Relaxed structures: SiSn

Films of SiSn with (100) faces were cut to different thicknesses. Hydrogen caps every broken bond. The in-plane lattice was held at the bulk's, and all atoms relaxed.

SiSn (Ama2), relaxed in PBEsol (VASP):
{"group": "Ama2", "cell": {"a": 4.216, "b": 11.994, "c": 8.508}, "sites": [["Si", "4b", 0.25, 0.0567, 0.1748], ["Si", "4b", 0.25, 0.1806, 0.9521], ["Sn", "4b", 0.25, 0.0706, 0.6981], ["Sn", "4b", 0.25, 0.1934, 0.425]]}

The (100) surface of SiSn (Ama2), 4.2 Å film, hydrogen-capped, relaxed in PBEsol (VASP):
16
Lattice="7.3523 0.0004 0 -2.4305 6.9389 0 0 0 17.9416" pbc="T T F"
H 1.741 1.95 6.448
H 0.281 6.06 6.575
H 5.021 1.92 6.72
H 4.07 5.648 6.805
Sn 0.859 2.536 7.81
Si 5.834 1.566 7.938
Sn 0.971 5.319 7.975
Si 3.432 6.153 8.075
Si 4.673 5.273 9.867
Sn 4.699 2.674 9.966
Si -0.451 6.024 10.003
Sn 2.109 1.649 10.131
H 3.985 5.709 11.136
H 0.152 5.374 11.222
H 5.627 2.269 11.366
H 1.264 2.288 11.493

The (100) surface of SiSn (Ama2), 6.3 Å film, hydrogen-capped, relaxed in PBEsol (VASP):
20
Lattice="7.3523 0.0004 0 -2.4305 6.9389 0 0 0 20.05" pbc="T T F"
H 1.673 1.964 6.328
H 0.349 6.151 6.577
H 4.952 1.845 6.76
H 4.118 5.634 6.907
Sn 0.822 2.558 7.708
Si 5.818 1.562 7.963
Sn 0.975 5.331 7.968
Si 3.457 6.141 8.166
Sn 2.081 1.666 10.025
Sn 4.696 2.653 10.025
Si 4.661 5.299 10.025
Si -0.423 6.035 10.025
Si 3.457 6.141 11.884
Si 5.818 1.562 12.087
Sn 0.975 5.331 12.082
Sn 0.822 2.558 12.342
H 4.118 5.634 13.143
H 4.952 1.845 13.29
H 0.349 6.151 13.473
H 1.673 1.964 13.722

The (100) surface of SiSn (Ama2), 8.4 Å film, hydrogen-capped, relaxed in PBEsol (VASP):
24
Lattice="7.3523 0.0004 0 -2.4305 6.9389 0 0 0 22.1584" pbc="T T F"
H 1.633 1.995 6.213
H 0.371 6.18 6.607
H 4.937 1.813 6.774
H 4.138 5.603 6.999
Sn 0.829 2.548 7.637
Si 5.831 1.56 7.964
Sn 0.972 5.314 7.983
Si 3.45 6.142 8.232
Sn 2.121 1.648 9.93
Sn 4.717 2.66 10.03
Si -0.422 6.027 10.042
Si 4.643 5.319 10.112
Si 3.485 6.141 12.046
Si 5.827 1.595 12.116
Sn 0.951 5.332 12.129
Sn 0.854 2.547 12.228
Si 4.656 5.287 13.926
Sn 4.694 2.674 14.175
Si -0.456 6.019 14.194
Sn 2.131 1.625 14.522
H 3.92 5.758 15.159
H 0.079 5.259 15.384
H 5.71 2.393 15.551
H 1.343 2.201 15.946
